Relaxed structures: Pu2SOF2

In Pu2SOF2, every F atom was replaced by H, Cl or Br. Each began in the structure of Pu2SOF2, and the atoms and the lattice relaxed within its symmetry.

Pu2SOF2 (P-4m2), spin-polarized, relaxed in r2SCAN (VASP):
{"group": "P-4m2", "cell": {"a": 4.173, "c": 6.027}, "sites": [["F", "1a", 0, 0, 0], ["F", "1d", 0, 0, 0.5], ["O", "1b", 0.5, 0.5, 0], ["Pu", "2g", 0, 0.5, 0.7801], ["S", "1c", 0.5, 0.5, 0.5]]}

Pu2SOF2 (P-4m2), spin-polarized, relaxed in HSE06 (our DFT code):
{"group": "P-4m2", "cell": {"a": 4.189, "c": 6.06}, "sites": [["F", "1a", 0, 0, 0], ["F", "1d", 0, 0, 0.5], ["O", "1b", 0.5, 0.5, 0], ["Pu", "2g", 0, 0.5, 0.7801], ["S", "1c", 0.5, 0.5, 0.5]]}

Pu2SOH2 (P-4m2), spin-polarized, unstable to distortion according to a learned potential, relaxed in r2SCAN (VASP):
{"group": "P-4m2", "cell": {"a": 4.022, "c": 6.079}, "sites": [["H", "1a", 0, 0, 0], ["H", "1d", 0, 0, 0.5], ["O", "1b", 0.5, 0.5, 0], ["Pu", "2g", 0, 0.5, 0.7847], ["S", "1c", 0.5, 0.5, 0.5]]}

Pu2SOH2 (P-4m2), spin-polarized, unstable to distortion according to a learned potential, relaxed in HSE06 (our DFT code):
{"group": "P-4m2", "cell": {"a": 4.058, "c": 6.106}, "sites": [["H", "1a", 0, 0, 0], ["H", "1d", 0, 0, 0.5], ["O", "1b", 0.5, 0.5, 0], ["Pu", "2g", 0, 0.5, 0.7844], ["S", "1c", 0.5, 0.5, 0.5]]}

Pu2SOCl2 (P-4m2), spin-polarized, unstable to distortion according to a learned potential, relaxed in r2SCAN (VASP):
{"group": "P-4m2", "cell": {"a": 4.513, "c": 6.458}, "sites": [["Cl", "1a", 0, 0, 0], ["Cl", "1d", 0, 0, 0.5], ["O", "1b", 0.5, 0.5, 0], ["Pu", "2g", 0, 0.5, 0.7696], ["S", "1c", 0.5, 0.5, 0.5]]}

Pu2SOCl2 (P-4m2), spin-polarized, unstable to distortion according to a learned potential, relaxed in HSE06 (our DFT code):
{"group": "P-4m2", "cell": {"a": 4.52, "c": 6.485}, "sites": [["Cl", "1a", 0, 0, 0], ["Cl", "1d", 0, 0, 0.5], ["O", "1b", 0.5, 0.5, 0], ["Pu", "2g", 0, 0.5, 0.7693], ["S", "1c", 0.5, 0.5, 0.5]]}

Pu2SOBr2 (P-4m2), spin-polarized, unstable to distortion according to a learned potential, relaxed in r2SCAN (VASP):
{"group": "P-4m2", "cell": {"a": 4.634, "c": 6.732}, "sites": [["Br", "1a", 0, 0, 0], ["Br", "1d", 0, 0, 0.5], ["O", "1b", 0.5, 0.5, 0], ["Pu", "2g", 0, 0.5, 0.7655], ["S", "1c", 0.5, 0.5, 0.5]]}

Pu2SOBr2 (P-4m2), spin-polarized, unstable to distortion according to a learned potential, relaxed in HSE06 (our DFT code):
{"group": "P-4m2", "cell": {"a": 4.655, "c": 6.733}, "sites": [["Br", "1a", 0, 0, 0], ["Br", "1d", 0, 0, 0.5], ["O", "1b", 0.5, 0.5, 0], ["Pu", "2g", 0, 0.5, 0.7655], ["S", "1c", 0.5, 0.5, 0.5]]}
